Cr6Co6B (Fd-3m)

The starting structure is that of Mo6Co6C (Fd-3m), with Mo replaced by Cr, and C replaced by B.

Method
VASP relaxed the atoms and the lattice in PBE, with PBE PAW potentials (B, Cr_pv, Co), a 520 eV cutoff, Gaussian smearing of 0.1 eV and 5×5×5 k-points along the computed cell's own vectors. The spins are collinear and spin–orbit coupling is left out, so no moment has an orbital part. An atom's moment is the part within a sphere round it, so the atoms' moments needn't add up to the cell's.

Computing times, on virtual CPUs of a shared server
Method | k-points | Work | Runs | Total CPU time
PBE (VASP) | 5×5×5 | 1 cell of 26 atoms, relaxed | 3 | 2.2 h
A total includes any relaxation, mostly from another method's geometry, and further runs for band edges, spin states, other properties or references, whose cells and meshes can differ.

The PBE formation energy is against the pure elements, each relaxed by the same method, and has no fitted corrections. In a test on known compounds, such values lay typically 0.05 eV per atom from measured enthalpies, and over 0.18 in one case of ten.

Structure
The crystal is cubic, Fd-3m (No. 227, origin choice 1), with a = 10.381 Å. These and the sites are of the conventional cell, and the computed one has 26 atoms.

Element | Site | Position | Spin moment in PBE (μB)
B | 8a | 0, 0, 0 | 0.00
Cr | 48f | 0, 0, 0.2015 | 0.00
Co | 32e | 0.0895, 0.0895, 0.4105 | 0.00
Co | 16d | 0.1250, 0.1250, 0.6250 | 0.00

Results
Property | Method and value
Net spin moment of the 26-atom cell | PBE gives 0.00 μB
Formation energy | PBE gives 0.117 eV/atom
Volume | PBE gives 10.76 Å³ per atom

In PBE the state given has no atom with a moment of 0.1 μB or more, and no gap or one of under 0.1 eV. Its spins started with sizes of 3 μB on Cr and 2.5 μB on Co. The crystal was relaxed from a start with parallel spins. No antiparallel start was tried, and one might keep its moments. The relaxation kept the symmetry of the atoms and their starting spins. Any distortions of under 0.02 Å were then averaged out.

As the formation energy is positive, the crystal is unstable against its elements in this method.